Relaxed structures: Ru3CoNi2Al6

One point defect at a time was put into Ru3CoNi2Al6: Al vacancy (next to 6 Al, 3 Co, 1 Ni and 4 Ru); Ru vacancy (site 2 of 2). The perfect cell has 36 atoms. Its lattice was held, and the atoms relaxed.

Ru3CoNi2Al6 (P-3m1), relaxed in PBEsol (VASP):
{"group": "P-3m1", "cell": {"a": 4.123, "c": 10.08}, "sites": [["Al", "2c", 0, 0, 0.2468], ["Al", "2d", "1/3", "2/3", 0.4167], ["Al", "2d", "1/3", "2/3", 0.9194], ["Co", "1a", 0, 0, 0], ["Ni", "2d", "1/3", "2/3", 0.6657], ["Ru", "1b", 0, 0, 0.5], ["Ru", "2d", "1/3", "2/3", 0.169]]}

A neutral Al vacancy (next to 6 Al, 3 Co, 1 Ni and 4 Ru) in Ru3CoNi2Al6 (P-3m1), 36-atom cell, relaxed in PBEsol (VASP):
{"group": "P31m", "cell": {"a": 7.142, "c": 10.08}, "sites": [["Al", "1a", 0, 0, 0.5885], ["Al", "2b", "1/3", "2/3", 0.0812], ["Al", "2b", "1/3", "2/3", 0.5829], ["Al", "3c", 0, 0.3312, 0.4148], ["Al", "3c", 0, 0.3328, 0.9212], ["Al", "3c", 0, 0.6603, 0.2441], ["Al", "3c", 0, 0.6688, 0.7539], ["Co", "3c", 0, 0.6653, 0.9993], ["Ni", "1a", 0, 0, 0.3347], ["Ni", "2b", "1/3", "2/3", 0.3349], ["Ni", "3c", 0, 0.3339, 0.6659], ["Ru", "1a", 0, 0, 0.8399], ["Ru", "2b", "1/3", "2/3", 0.83], ["Ru", "3c", 0, 0.3229, 0.1667], ["Ru", "3c", 0, 0.6661, 0.5002]]}

A neutral Ru vacancy (site 2 of 2) in Ru3CoNi2Al6 (P-3m1), 36-atom cell, relaxed in PBEsol (VASP):
{"group": "P31m", "cell": {"a": 7.142, "c": 10.08}, "sites": [["Al", "1a", 0, 0, 0.4082], ["Al", "1a", 0, 0, 0.9329], ["Al", "2b", "1/3", "2/3", 0.4167], ["Al", "2b", "1/3", "2/3", 0.9192], ["Al", "3c", 0, 0.3228, 0.2434], ["Al", "3c", 0, 0.3347, 0.7527], ["Al", "3c", 0, 0.6655, 0.5832], ["Al", "3c", 0, 0.6751, 0.0834], ["Co", "3c", 0, 0.3383, 0.999], ["Ni", "1a", 0, 0, 0.6659], ["Ni", "2b", "1/3", "2/3", 0.6658], ["Ni", "3c", 0, 0.6611, 0.3352], ["Ru", "2b", "1/3", "2/3", 0.1686], ["Ru", "3c", 0, 0.3294, 0.4982], ["Ru", "3c", 0, 0.6709, 0.8326]]}
